Relaxed structures: AuGaTe2

In AuGaTe2, one Ga atom in 8 was replaced by Zn or Hg. All runs used one cell of 32 atoms, in which the atoms and the lattice relaxed.

AuGaTe2 (I-42d), relaxed in r2SCAN+D4:
{"group": "I-42d", "cell": {"a": 6.242, "c": 12.191}, "sites": [["Au", "4a", 0, 0, 0], ["Ga", "4b", 0, 0, 0.5], ["Te", "8d", 0.2396, 0.25, 0.625]]}

Zn substituting for Ga in AuGaTe2 (I-42d), 1 in 8, relaxed in r2SCAN:
{"group": "I-4", "cell": {"a": 8.803, "c": 24.72}, "sites": [["Au", "4e", 0, 0, 0.2485], ["Au", "4f", 0, 0.5, 0.5021], ["Au", "8g", 0.2469, 0.753, 0.1256], ["Ga", "2a", 0, 0, 0], ["Ga", "2b", 0, 0, 0.5], ["Ga", "2c", 0, 0.5, 0.25], ["Ga", "8g", 0.2475, 0.7523, 0.8744], ["Te", "8g", 0.0043, 0.7461, 0.3124], ["Te", "8g", 0.0043, 0.2439, 0.5636], ["Te", "8g", 0.0048, 0.2473, 0.0616], ["Te", "8g", 0.0055, 0.7437, 0.8122], ["Zn", "2d", 0, 0.5, 0.75]]}

Zn substituting for Ga in AuGaTe2 (I-42d), 1 in 8, relaxed in PBEsol:
{"group": "I-4", "cell": {"a": 8.731, "c": 24.671}, "sites": [["Au", "4e", 0, 0, 0.2488], ["Au", "4f", 0, 0.5, 0.5019], ["Au", "8g", 0.2469, 0.752, 0.1253], ["Ga", "2a", 0, 0, 0], ["Ga", "2b", 0, 0, 0.5], ["Ga", "2c", 0, 0.5, 0.25], ["Ga", "8g", 0.2469, 0.7519, 0.8742], ["Te", "8g", 0.0026, 0.2457, 0.5636], ["Te", "8g", 0.0028, 0.7479, 0.3124], ["Te", "8g", 0.0029, 0.7445, 0.8119], ["Te", "8g", 0.0035, 0.2489, 0.0618], ["Zn", "2d", 0, 0.5, 0.75]]}

Hg substituting for Ga in AuGaTe2 (I-42d), 1 in 8, relaxed in r2SCAN:
{"group": "I-4", "cell": {"a": 8.831, "c": 24.907}, "sites": [["Au", "4e", 0, 0, 0.2491], ["Au", "4f", 0, 0.5, 0.5059], ["Au", "8g", 0.2421, 0.7459, 0.1237], ["Ga", "2a", 0, 0, 0], ["Ga", "2b", 0, 0, 0.5], ["Ga", "2c", 0, 0.5, 0.25], ["Ga", "8g", 0.2448, 0.2498, 0.1243], ["Hg", "2d", 0, 0.5, 0.75], ["Te", "8g", 0.0033, 0.7558, 0.8169], ["Te", "8g", 0.0041, 0.2412, 0.5645], ["Te", "8g", 0.0055, 0.7459, 0.3122], ["Te", "8g", 0.0059, 0.2511, 0.0592]]}

Hg substituting for Ga in AuGaTe2 (I-42d), 1 in 8, relaxed in PBEsol:
{"group": "I-4", "cell": {"a": 8.758, "c": 24.843}, "sites": [["Au", "4e", 0, 0, 0.2493], ["Au", "4f", 0, 0.5, 0.5052], ["Au", "8g", 0.2426, 0.7456, 0.1235], ["Ga", "2a", 0, 0, 0], ["Ga", "2b", 0, 0, 0.5], ["Ga", "2c", 0, 0.5, 0.25], ["Ga", "8g", 0.2456, 0.2494, 0.1246], ["Hg", "2d", 0, 0.5, 0.75], ["Te", "8g", 0.0008, 0.7563, 0.8164], ["Te", "8g", 0.0023, 0.2432, 0.5644], ["Te", "8g", 0.0036, 0.7477, 0.3122], ["Te", "8g", 0.0048, 0.2524, 0.0595]]}

Hg substituting for Ga in AuGaTe2 (I-42d), 1 in 8, relaxed in r2SCAN+D4:
{"group": "I-4", "cell": {"a": 8.791, "c": 24.795}, "sites": [["Au", "4e", 0, 0, 0.2493], ["Au", "4f", 0, 0.5, 0.5063], ["Au", "8g", 0.2414, 0.7454, 0.1236], ["Ga", "2a", 0, 0, 0], ["Ga", "2b", 0, 0, 0.5], ["Ga", "2c", 0, 0.5, 0.25], ["Ga", "8g", 0.2449, 0.2497, 0.1244], ["Hg", "2d", 0, 0.5, 0.75], ["Te", "8g", 0.003, 0.7557, 0.8169], ["Te", "8g", 0.0039, 0.2408, 0.5646], ["Te", "8g", 0.0057, 0.7458, 0.3122], ["Te", "8g", 0.0064, 0.2513, 0.059]]}
